Relaxed structures: InGa2

Biaxial strain was applied to InGa2 in the (001) plane. Positive strain is tensile. The atoms and the rest of the lattice relaxed, so that the only stress is the imposed one.

InGa2 (I4/mmm), relaxed in BEEF-vdW (VASP) (doubtful: the k-mesh, or the interpolation on it, may be too coarse):
{"group": "I4/mmm", "cell": {"a": 3.485, "c": 11.274}, "sites": [["Ga", "4e", 0, 0, 0.3185], ["In", "2a", 0, 0, 0]]}

InGa2 (I4/mmm), relaxed in r2SCAN+SOC (our DFT code) (doubtful: the k-mesh, or the interpolation on it, may be too coarse):
{"group": "I4/mmm", "cell": {"a": 3.388, "c": 10.927}, "sites": [["Ga", "4e", 0, 0, 0.3178], ["In", "2a", 0, 0, 0]]}

InGa2 (I4/mmm), relaxed in HSE06 (our DFT code) (doubtful: the k-mesh, or the interpolation on it, may be too coarse):
{"group": "I4/mmm", "cell": {"a": 3.404, "c": 11.089}, "sites": [["Ga", "4e", 0, 0, 0.3216], ["In", "2a", 0, 0, 0]]}

InGa2 (I4/mmm), relaxed in HSE12s (our DFT code) (doubtful: the k-mesh, or the interpolation on it, may be too coarse):
{"group": "I4/mmm", "cell": {"a": 3.399, "c": 11.113}, "sites": [["Ga", "4e", 0, 0, 0.3215], ["In", "2a", 0, 0, 0]]}

InGa2 (I4/mmm), +1% biaxial strain in the (001) plane, relaxed in r2SCAN (our DFT code) (doubtful: the k-mesh, or the interpolation on it, may be too coarse):
{"group": "I4/mmm", "cell": {"a": 3.416, "c": 10.914}, "sites": [["Ga", "4e", 0, 0, 0.3175], ["In", "2a", 0, 0, 0]]}

InGa2 (I4/mmm), +1% biaxial strain in the (001) plane, relaxed in PBEsol (our DFT code) (doubtful: the k-mesh, or the interpolation on it, may be too coarse):
{"group": "I4/mmm", "cell": {"a": 3.398, "c": 10.786}, "sites": [["Ga", "4e", 0, 0, 0.3188], ["In", "2a", 0, 0, 0]]}

InGa2 (I4/mmm), +1% biaxial strain in the (001) plane, relaxed in BEEF-vdW (VASP) (doubtful: the k-mesh, or the interpolation on it, may be too coarse):
{"group": "I4/mmm", "cell": {"a": 3.52, "c": 11.166}, "sites": [["Ga", "4e", 0, 0, 0.3186], ["In", "2a", 0, 0, 0]]}

InGa2 (I4/mmm), +1% biaxial strain in the (001) plane, relaxed in r2SCAN+SOC (our DFT code) (doubtful: the k-mesh, or the interpolation on it, may be too coarse):
{"group": "I4/mmm", "cell": {"a": 3.422, "c": 10.853}, "sites": [["Ga", "4e", 0, 0, 0.3177], ["In", "2a", 0, 0, 0]]}

InGa2 (I4/mmm), +1% biaxial strain in the (001) plane, relaxed in HSE06 (our DFT code) (doubtful: the k-mesh, or the interpolation on it, may be too coarse):
{"group": "I4/mmm", "cell": {"a": 3.441, "c": 10.991}, "sites": [["Ga", "4e", 0, 0, 0.3218], ["In", "2a", 0, 0, 0]]}

InGa2 (I4/mmm), +1% biaxial strain in the (001) plane, relaxed in HSE12s (our DFT code) (doubtful: the k-mesh, or the interpolation on it, may be too coarse):
{"group": "I4/mmm", "cell": {"a": 3.435, "c": 11.003}, "sites": [["Ga", "4e", 0, 0, 0.3217], ["In", "2a", 0, 0, 0]]}

InGa2 (I4/mmm), +2% biaxial strain in the (001) plane, relaxed in r2SCAN (our DFT code) (doubtful: the k-mesh, or the interpolation on it, may be too coarse):
{"group": "I4/mmm", "cell": {"a": 3.449, "c": 10.765}, "sites": [["Ga", "4e", 0, 0, 0.3173], ["In", "2a", 0, 0, 0]]}

InGa2 (I4/mmm), +2% biaxial strain in the (001) plane, relaxed in PBEsol (our DFT code) (doubtful: the k-mesh, or the interpolation on it, may be too coarse):
{"group": "I4/mmm", "cell": {"a": 3.431, "c": 10.663}, "sites": [["Ga", "4e", 0, 0, 0.319], ["In", "2a", 0, 0, 0]]}

InGa2 (I4/mmm), +2% biaxial strain in the (001) plane, relaxed in BEEF-vdW (VASP) (doubtful: the k-mesh, or the interpolation on it, may be too coarse):
{"group": "I4/mmm", "cell": {"a": 3.555, "c": 11.01}, "sites": [["Ga", "4e", 0, 0, 0.319], ["In", "2a", 0, 0, 0]]}

InGa2 (I4/mmm), +2% biaxial strain in the (001) plane, relaxed in r2SCAN+SOC (our DFT code) (doubtful: the k-mesh, or the interpolation on it, may be too coarse):
{"group": "I4/mmm", "cell": {"a": 3.456, "c": 10.767}, "sites": [["Ga", "4e", 0, 0, 0.3175], ["In", "2a", 0, 0, 0]]}

InGa2 (I4/mmm), +2% biaxial strain in the (001) plane, relaxed in HSE06 (our DFT code) (doubtful: the k-mesh, or the interpolation on it, may be too coarse):
{"group": "I4/mmm", "cell": {"a": 3.475, "c": 10.951}, "sites": [["Ga", "4e", 0, 0, 0.3222], ["In", "2a", 0, 0, 0]]}

InGa2 (I4/mmm), +2% biaxial strain in the (001) plane, relaxed in HSE12s (our DFT code) (doubtful: the k-mesh, or the interpolation on it, may be too coarse):
{"group": "I4/mmm", "cell": {"a": 3.469, "c": 10.968}, "sites": [["Ga", "4e", 0, 0, 0.3224], ["In", "2a", 0, 0, 0]]}

InGa2 (I4/mmm), +3% biaxial strain in the (001) plane, relaxed in r2SCAN (our DFT code) (doubtful: the k-mesh, or the interpolation on it, may be too coarse):
{"group": "I4/mmm", "cell": {"a": 3.483, "c": 10.693}, "sites": [["Ga", "4e", 0, 0, 0.3171], ["In", "2a", 0, 0, 0]]}

InGa2 (I4/mmm), +3% biaxial strain in the (001) plane, relaxed in PBEsol (our DFT code) (doubtful: the k-mesh, or the interpolation on it, may be too coarse):
{"group": "I4/mmm", "cell": {"a": 3.465, "c": 10.575}, "sites": [["Ga", "4e", 0, 0, 0.3191], ["In", "2a", 0, 0, 0]]}

InGa2 (I4/mmm), +3% biaxial strain in the (001) plane, relaxed in BEEF-vdW (VASP) (doubtful: the k-mesh, or the interpolation on it, may be too coarse):
{"group": "I4/mmm", "cell": {"a": 3.59, "c": 10.909}, "sites": [["Ga", "4e", 0, 0, 0.3189], ["In", "2a", 0, 0, 0]]}

InGa2 (I4/mmm), +3% biaxial strain in the (001) plane, relaxed in r2SCAN+SOC (our DFT code) (doubtful: the k-mesh, or the interpolation on it, may be too coarse):
{"group": "I4/mmm", "cell": {"a": 3.489, "c": 10.629}, "sites": [["Ga", "4e", 0, 0, 0.3173], ["In", "2a", 0, 0, 0]]}

InGa2 (I4/mmm), +3% biaxial strain in the (001) plane, relaxed in HSE06 (our DFT code) (doubtful: the k-mesh, or the interpolation on it, may be too coarse):
{"group": "I4/mmm", "cell": {"a": 3.509, "c": 10.771}, "sites": [["Ga", "4e", 0, 0, 0.322], ["In", "2a", 0, 0, 0]]}

InGa2 (I4/mmm), +3% biaxial strain in the (001) plane, relaxed in HSE12s (our DFT code) (doubtful: the k-mesh, or the interpolation on it, may be too coarse):
{"group": "I4/mmm", "cell": {"a": 3.503, "c": 10.816}, "sites": [["Ga", "4e", 0, 0, 0.322], ["In", "2a", 0, 0, 0]]}

InGa2 (I4/mmm), +3% biaxial strain in the (001) plane, other dimensions held, relaxed in r2SCAN (our DFT code) (doubtful: the k-mesh, or the interpolation on it, may be too coarse):
{"group": "I4/mmm", "cell": {"a": 3.483, "c": 10.973}, "sites": [["Ga", "4e", 0, 0, 0.3166], ["In", "2a", 0, 0, 0]]}

InGa2 (I4/mmm), +3% biaxial strain in the (001) plane, other dimensions held, relaxed in PBEsol (our DFT code) (doubtful: the k-mesh, or the interpolation on it, may be too coarse):
{"group": "I4/mmm", "cell": {"a": 3.465, "c": 10.881}, "sites": [["Ga", "4e", 0, 0, 0.3183], ["In", "2a", 0, 0, 0]]}

InGa2 (I4/mmm), +3% biaxial strain in the (001) plane, other dimensions held, relaxed in BEEF-vdW (VASP) (doubtful: the k-mesh, or the interpolation on it, may be too coarse):
{"group": "I4/mmm", "cell": {"a": 3.59, "c": 11.277}, "sites": [["Ga", "4e", 0, 0, 0.3183], ["In", "2a", 0, 0, 0]]}

InGa2 (I4/mmm), +3% biaxial strain in the (001) plane, other dimensions held, relaxed in r2SCAN+SOC (our DFT code) (doubtful: the k-mesh, or the interpolation on it, may be too coarse):
{"group": "I4/mmm", "cell": {"a": 3.489, "c": 10.927}, "sites": [["Ga", "4e", 0, 0, 0.3169], ["In", "2a", 0, 0, 0]]}

InGa2 (I4/mmm), +3% biaxial strain in the (001) plane, other dimensions held, relaxed in HSE06 (our DFT code) (doubtful: the k-mesh, or the interpolation on it, may be too coarse):
{"group": "I4/mmm", "cell": {"a": 3.509, "c": 11.07}, "sites": [["Ga", "4e", 0, 0, 0.3221], ["In", "2a", 0, 0, 0]]}

InGa2 (I4/mmm), +3% biaxial strain in the (001) plane, other dimensions held, relaxed in HSE12s (our DFT code) (doubtful: the k-mesh, or the interpolation on it, may be too coarse):
{"group": "I4/mmm", "cell": {"a": 3.503, "c": 11.101}, "sites": [["Ga", "4e", 0, 0, 0.322], ["In", "2a", 0, 0, 0]]}
